Relaxed structures: TiIrPdCu

In TiIrPdCu, every Pd atom was replaced by Zn, Rh or Ag. Each began in the structure of TiIrPdCu, and the atoms and the lattice relaxed within its symmetry.

TiIrPdCu (F-43m), relaxed in optB86b-vdW (VASP):
{"group": "F-43m", "cell": {"a": 6.077}, "sites": [["Cu", "4b", 0, 0, 0.5], ["Ir", "4c", 0.25, 0.25, 0.25], ["Pd", "4d", 0.25, 0.25, 0.75], ["Ti", "4a", 0, 0, 0]]}

TiIrPdCu (F-43m), relaxed in r2SCAN+SOC (our DFT code):
{"group": "F-43m", "cell": {"a": 6.067}, "sites": [["Cu", "4b", 0, 0, 0.5], ["Ir", "4c", 0.25, 0.25, 0.25], ["Pd", "4d", 0.25, 0.25, 0.75], ["Ti", "4a", 0, 0, 0]]}

TiIrPdCu (F-43m), relaxed in rMS-RPBEl (VASP):
{"group": "F-43m", "cell": {"a": 6.065}, "sites": [["Cu", "4b", 0, 0, 0.5], ["Ir", "4c", 0.25, 0.25, 0.25], ["Pd", "4d", 0.25, 0.25, 0.75], ["Ti", "4a", 0, 0, 0]]}

TiIrPdCu (F-43m), relaxed in HSE12s (our DFT code):
{"group": "F-43m", "cell": {"a": 6.054}, "sites": [["Cu", "4b", 0, 0, 0.5], ["Ir", "4c", 0.25, 0.25, 0.25], ["Pd", "4d", 0.25, 0.25, 0.75], ["Ti", "4a", 0, 0, 0]]}

TiIrPdCu (F-43m), relaxed in HSE06 (our DFT code):
{"group": "F-43m", "cell": {"a": 6.062}, "sites": [["Cu", "4b", 0, 0, 0.5], ["Ir", "4c", 0.25, 0.25, 0.25], ["Pd", "4d", 0.25, 0.25, 0.75], ["Ti", "4a", 0, 0, 0]]}

TiIrPdCu (F-43m), relaxed in vdW-DF2 (SIESTA):
{"group": "F-43m", "cell": {"a": 6.279}, "sites": [["Cu", "4b", 0, 0, 0.5], ["Ir", "4c", 0.25, 0.25, 0.25], ["Pd", "4d", 0.25, 0.25, 0.75], ["Ti", "4a", 0, 0, 0]]}

TiIrZnCu (F-43m), unstable to distortion according to a learned potential, relaxed in PBEsol (our DFT code):
{"group": "F-43m", "cell": {"a": 6.026}, "sites": [["Cu", "4b", 0, 0, 0.5], ["Ir", "4c", 0.25, 0.25, 0.25], ["Ti", "4a", 0, 0, 0], ["Zn", "4d", 0.25, 0.25, 0.75]]}

TiIrZnCu (F-43m), unstable to distortion according to a learned potential, relaxed in r2SCAN+SOC (our DFT code):
{"group": "F-43m", "cell": {"a": 6.055}, "sites": [["Cu", "4b", 0, 0, 0.5], ["Ir", "4c", 0.25, 0.25, 0.25], ["Ti", "4a", 0, 0, 0], ["Zn", "4d", 0.25, 0.25, 0.75]]}

TiIrZnCu (F-43m), unstable to distortion according to a learned potential, relaxed in rMS-RPBEl (VASP):
{"group": "F-43m", "cell": {"a": 6.064}, "sites": [["Cu", "4b", 0, 0, 0.5], ["Ir", "4c", 0.25, 0.25, 0.25], ["Ti", "4a", 0, 0, 0], ["Zn", "4d", 0.25, 0.25, 0.75]]}

TiIrZnCu (F-43m), unstable to distortion according to a learned potential, relaxed in HSE12s (our DFT code):
{"group": "F-43m", "cell": {"a": 6.07}, "sites": [["Cu", "4b", 0, 0, 0.5], ["Ir", "4c", 0.25, 0.25, 0.25], ["Ti", "4a", 0, 0, 0], ["Zn", "4d", 0.25, 0.25, 0.75]]}

TiIrZnCu (F-43m), unstable to distortion according to a learned potential, relaxed in HSE06 (our DFT code):
{"group": "F-43m", "cell": {"a": 6.072}, "sites": [["Cu", "4b", 0, 0, 0.5], ["Ir", "4c", 0.25, 0.25, 0.25], ["Ti", "4a", 0, 0, 0], ["Zn", "4d", 0.25, 0.25, 0.75]]}

TiIrZnCu (F-43m), unstable to distortion according to a learned potential, relaxed in vdW-DF2 (SIESTA):
{"group": "F-43m", "cell": {"a": 6.227}, "sites": [["Cu", "4b", 0, 0, 0.5], ["Ir", "4c", 0.25, 0.25, 0.25], ["Ti", "4a", 0, 0, 0], ["Zn", "4d", 0.25, 0.25, 0.75]]}

TiIrRhCu (F-43m), unstable to distortion according to a learned potential, relaxed in PBEsol (our DFT code):
{"group": "F-43m", "cell": {"a": 5.997}, "sites": [["Cu", "4b", 0, 0, 0.5], ["Ir", "4c", 0.25, 0.25, 0.25], ["Rh", "4d", 0.25, 0.25, 0.75], ["Ti", "4a", 0, 0, 0]]}

TiIrRhCu (F-43m), unstable to distortion according to a learned potential, relaxed in r2SCAN+SOC (our DFT code):
{"group": "F-43m", "cell": {"a": 6.027}, "sites": [["Cu", "4b", 0, 0, 0.5], ["Ir", "4c", 0.25, 0.25, 0.25], ["Rh", "4d", 0.25, 0.25, 0.75], ["Ti", "4a", 0, 0, 0]]}

TiIrRhCu (F-43m), unstable to distortion according to a learned potential, relaxed in rMS-RPBEl (VASP):
{"group": "F-43m", "cell": {"a": 6.028}, "sites": [["Cu", "4b", 0, 0, 0.5], ["Ir", "4c", 0.25, 0.25, 0.25], ["Rh", "4d", 0.25, 0.25, 0.75], ["Ti", "4a", 0, 0, 0]]}

TiIrRhCu (F-43m), unstable to distortion according to a learned potential, relaxed in HSE12s (our DFT code):
{"group": "F-43m", "cell": {"a": 6.005}, "sites": [["Cu", "4b", 0, 0, 0.5], ["Ir", "4c", 0.25, 0.25, 0.25], ["Rh", "4d", 0.25, 0.25, 0.75], ["Ti", "4a", 0, 0, 0]]}

TiIrRhCu (F-43m), unstable to distortion according to a learned potential, relaxed in HSE06 (our DFT code):
{"group": "F-43m", "cell": {"a": 6.018}, "sites": [["Cu", "4b", 0, 0, 0.5], ["Ir", "4c", 0.25, 0.25, 0.25], ["Rh", "4d", 0.25, 0.25, 0.75], ["Ti", "4a", 0, 0, 0]]}

TiIrRhCu (F-43m), unstable to distortion according to a learned potential, relaxed in vdW-DF2 (SIESTA):
{"group": "F-43m", "cell": {"a": 6.231}, "sites": [["Cu", "4b", 0, 0, 0.5], ["Ir", "4c", 0.25, 0.25, 0.25], ["Rh", "4d", 0.25, 0.25, 0.75], ["Ti", "4a", 0, 0, 0]]}

TiIrAgCu (F-43m), unstable to distortion according to a learned potential, relaxed in PBEsol (our DFT code):
{"group": "F-43m", "cell": {"a": 6.119}, "sites": [["Ag", "4d", 0.25, 0.25, 0.75], ["Cu", "4b", 0, 0, 0.5], ["Ir", "4c", 0.25, 0.25, 0.25], ["Ti", "4a", 0, 0, 0]]}

TiIrAgCu (F-43m), unstable to distortion according to a learned potential, relaxed in optB86b-vdW (VASP):
{"group": "F-43m", "cell": {"a": 6.163}, "sites": [["Ag", "4d", 0.25, 0.25, 0.75], ["Cu", "4b", 0, 0, 0.5], ["Ir", "4c", 0.25, 0.25, 0.25], ["Ti", "4a", 0, 0, 0]]}

TiIrAgCu (F-43m), unstable to distortion according to a learned potential, relaxed in r2SCAN+SOC (our DFT code):
{"group": "F-43m", "cell": {"a": 6.155}, "sites": [["Ag", "4d", 0.25, 0.25, 0.75], ["Cu", "4b", 0, 0, 0.5], ["Ir", "4c", 0.25, 0.25, 0.25], ["Ti", "4a", 0, 0, 0]]}

TiIrAgCu (F-43m), unstable to distortion according to a learned potential, relaxed in rMS-RPBEl (VASP):
{"group": "F-43m", "cell": {"a": 6.155}, "sites": [["Ag", "4d", 0.25, 0.25, 0.75], ["Cu", "4b", 0, 0, 0.5], ["Ir", "4c", 0.25, 0.25, 0.25], ["Ti", "4a", 0, 0, 0]]}

TiIrAgCu (F-43m), unstable to distortion according to a learned potential, relaxed in HSE12s (our DFT code):
{"group": "F-43m", "cell": {"a": 6.158}, "sites": [["Ag", "4d", 0.25, 0.25, 0.75], ["Cu", "4b", 0, 0, 0.5], ["Ir", "4c", 0.25, 0.25, 0.25], ["Ti", "4a", 0, 0, 0]]}

TiIrAgCu (F-43m), unstable to distortion according to a learned potential, relaxed in HSE06 (our DFT code):
{"group": "F-43m", "cell": {"a": 6.162}, "sites": [["Ag", "4d", 0.25, 0.25, 0.75], ["Cu", "4b", 0, 0, 0.5], ["Ir", "4c", 0.25, 0.25, 0.25], ["Ti", "4a", 0, 0, 0]]}

TiIrAgCu (F-43m), unstable to distortion according to a learned potential, relaxed in vdW-DF2 (SIESTA):
{"group": "F-43m", "cell": {"a": 6.362}, "sites": [["Ag", "4d", 0.25, 0.25, 0.75], ["Cu", "4b", 0, 0, 0.5], ["Ir", "4c", 0.25, 0.25, 0.25], ["Ti", "4a", 0, 0, 0]]}

TiIrAgCu (F-43m), held on the lattice of TiIrPdCu, relaxed in r2SCAN (our DFT code):
{"group": "F-43m", "cell": {"a": 6.067}, "sites": [["Ag", "4d", 0.25, 0.25, 0.75], ["Cu", "4b", 0, 0, 0.5], ["Ir", "4c", 0.25, 0.25, 0.25], ["Ti", "4a", 0, 0, 0]]}

TiIrAgCu (F-43m), held on the lattice of TiIrPdCu, relaxed in PBEsol (our DFT code):
{"group": "F-43m", "cell": {"a": 6.034}, "sites": [["Ag", "4d", 0.25, 0.25, 0.75], ["Cu", "4b", 0, 0, 0.5], ["Ir", "4c", 0.25, 0.25, 0.25], ["Ti", "4a", 0, 0, 0]]}

TiIrAgCu (F-43m), held on the lattice of TiIrPdCu, relaxed in r2SCAN+SOC (our DFT code):
{"group": "F-43m", "cell": {"a": 6.067}, "sites": [["Ag", "4d", 0.25, 0.25, 0.75], ["Cu", "4b", 0, 0, 0.5], ["Ir", "4c", 0.25, 0.25, 0.25], ["Ti", "4a", 0, 0, 0]]}

TiIrAgCu (F-43m), held on the lattice of TiIrPdCu, relaxed in rMS-RPBEl (VASP):
{"group": "F-43m", "cell": {"a": 6.065}, "sites": [["Ag", "4d", 0.25, 0.25, 0.75], ["Cu", "4b", 0, 0, 0.5], ["Ir", "4c", 0.25, 0.25, 0.25], ["Ti", "4a", 0, 0, 0]]}

TiIrAgCu (F-43m), held on the lattice of TiIrPdCu, relaxed in HSE12s (our DFT code):
{"group": "F-43m", "cell": {"a": 6.054}, "sites": [["Ag", "4d", 0.25, 0.25, 0.75], ["Cu", "4b", 0, 0, 0.5], ["Ir", "4c", 0.25, 0.25, 0.25], ["Ti", "4a", 0, 0, 0]]}

TiIrAgCu (F-43m), held on the lattice of TiIrPdCu, relaxed in HSE06 (our DFT code):
{"group": "F-43m", "cell": {"a": 6.062}, "sites": [["Ag", "4d", 0.25, 0.25, 0.75], ["Cu", "4b", 0, 0, 0.5], ["Ir", "4c", 0.25, 0.25, 0.25], ["Ti", "4a", 0, 0, 0]]}

TiIrAgCu (F-43m), held on the lattice of TiIrPdCu, relaxed in vdW-DF2 (SIESTA):
{"group": "F-43m", "cell": {"a": 6.279}, "sites": [["Ag", "4d", 0.25, 0.25, 0.75], ["Cu", "4b", 0, 0, 0.5], ["Ir", "4c", 0.25, 0.25, 0.25], ["Ti", "4a", 0, 0, 0]]}
